Computed properties of Ti2TaAl5 (P4/mmm)

The starting structure is that of Ti3Al5 (P4/mmm), with 1/3 of the Ti replaced by Ta in one ordered arrangement.

How was it computed?
The geometry is from PBEsol (420 eV cutoff) under symmetry constraints. Values from the machine-learned potential PET-OMAD-S and r2SCAN follow a separate relaxation.

Computing times, on virtual CPUs of a shared Intel Xeon (Granite Rapids) server
Method | k-points | One run
PBEsol | 10×10×5 | 48 s on 1 CPU
r2SCAN | 10×10×5 | 2.9 min on 1 CPU
PET-OMAD-S | n/a | under 1 s on 1 CPU
One run is the wall time to compute the 8-atom cell from scratch, at fixed geometry with those k-points, plus any analysis of its bands, orbitals and charges, which differs between methods.

The resistivity is only the part that phonons cause in a perfect, ordered crystal, by the Boltzmann equation with harmonic phonons and no thermal expansion. In tests, half of 39 compounds measured 1.2 to 2 times PBEsol's, in part from their defects. A third measured more, carbides often several times as much, and a few somewhat less. Spin-orbit coupling is left out, and can matter with Ta: in tests with Ta, W, Re, Ir and Pt, leaving it out put the resistivity 4 to 36% low. The mean over directions is the inverse of the mean conductivity, and is near a polycrystal's value.

Where are the atoms?
The crystal is tetragonal (P4/mmm). Its primitive cell in fractional coordinates:
a, b, c = 3.908, 3.908, 8.254 Å; α, β, γ = 90°, 90°, 90°
Al 0 0.5 0.2518
Al 0 0.5 0.7482
Al 0.5 0 0.2518
Al 0.5 0 0.7482
Al 0 0 0
Ti 0 0 0.5
Ti 0.5 0.5 0
Ta 0.5 0.5 0.5

What does the calculation predict?
Property | PBEsol | PET-OMAD-S | r2SCAN
Formation energy (eV/atom) | −0.362 | −0.341 | −0.402
Volume per atom (Å³) | 15.75 | 15.72 | 15.92
Resistivity from phonons at 300 K (mean over directions), in μΩ cm | 20.8 | n/a | n/a
Bulk modulus (GPa) | 124 | 112 | 127

It has no band gap in PBEsol, and the states at the Fermi level are mainly Ti d. The force field EAM disagrees on the volume per atom, giving 17.07 Å³.

What is known of its stability?
At 0 K, PBEsol finds no imaginary vibration in a supercell of 144 atoms.